Relaxed structures: Sn2GeSiO8

In Sn2GeSiO8, one Sn atom in 4 (site 2 of 2) was replaced by Al, Sb or Bi. All runs used one cell of 24 atoms, in which the atoms and the lattice relaxed.

Al substituting for Sn (site 2 of 2) in Sn2GeSiO8 (Cmm2), 1 in 4, relaxed in PBE (VASP):
24
Lattice="0 -6.4296 0 -6.4252 0 0 3.2126 -3.2148 -5.9782" pbc="T T T"
Sn -3.213 -3.215 -5.967
O 0 -8.5 -5.907
Sn 0 -6.43 -5.925
O 0 -4.359 -5.907
O -3.213 -7.598 -5.771
O -3.213 -5.261 -5.771
Si 0 -3.215 -4.535
Si -3.213 -6.43 -4.367
O -1.355 -6.43 -4.37
O 1.355 -6.43 -4.37
O -1.864 -3.215 -4.4
O 1.864 -3.215 -4.4
O 0 -4.467 -3.189
O 0 -1.963 -3.189
O -3.213 -7.646 -3.056
O -3.213 -5.213 -3.056
Ge 0 -6.43 -3.002
Ge -3.213 -3.215 -3.04
O -5.15 -6.43 -1.6
O -1.275 -6.43 -1.6
O -4.42 -3.215 -1.601
O -2.005 -3.215 -1.601
Al -3.213 -6.43 -1.522
Sn 0 -3.215 -1.526

Sb substituting for Sn (site 2 of 2) in Sn2GeSiO8 (Cmm2), 1 in 4, relaxed in PBE (VASP):
24
Lattice="0 -6.517 0 -6.5306 0 0 3.2653 -3.2585 -6.1119" pbc="T T T"
Sn 0 -6.517 -6.051
Sn -3.265 -3.259 -6.035
O 0 -8.593 -5.906
O -3.265 -7.698 -5.938
O -3.265 -5.336 -5.938
O 0 -4.441 -5.906
Si -3.265 -6.517 -4.566
O -1.37 -6.517 -4.501
O 1.37 -6.517 -4.501
O -1.903 -3.259 -4.484
Si 0 -3.259 -4.521
O 1.903 -3.259 -4.484
O -3.265 -7.771 -3.238
O -3.265 -5.263 -3.238
O 0 -4.516 -3.222
O 0 -2.001 -3.222
Ge 0 -6.517 -3.149
Ge -3.265 -3.259 -3.124
O -5.322 -6.517 -1.632
Sb -3.265 -6.517 -1.567
O -1.209 -6.517 -1.632
O -4.474 -3.259 -1.63
O -2.057 -3.259 -1.63
Sn 0 -3.259 -1.564

Bi substituting for Sn (site 2 of 2) in Sn2GeSiO8 (Cmm2), 1 in 4, spin-polarized, relaxed in PBE (VASP):
24
Lattice="0 -6.5066 0 -6.5957 0 0 3.2979 -3.2533 -6.166" pbc="T T T"
Sn 0 -6.507 -6.094
Sn -3.298 -3.253 -6.074
O -3.298 -7.681 -6.007
O -3.298 -5.332 -6.007
O 0 -8.556 -5.863
O 0 -4.457 -5.863
Si -3.298 -6.507 -4.625
O -1.374 -6.507 -4.537
O 1.374 -6.507 -4.537
O -1.925 -3.253 -4.525
Si 0 -3.253 -4.539
O 1.925 -3.253 -4.525
O -3.298 -7.792 -3.36
O -3.298 -5.221 -3.36
Ge 0 -6.507 -3.186
O 0 -4.503 -3.233
Ge -3.298 -3.253 -3.172
O 0 -2.004 -3.233
O -5.441 -6.507 -1.652
O -1.155 -6.507 -1.652
Bi -3.298 -6.507 -1.578
O -4.509 -3.253 -1.643
O -2.087 -3.253 -1.643
Sn 0 -3.253 -1.578
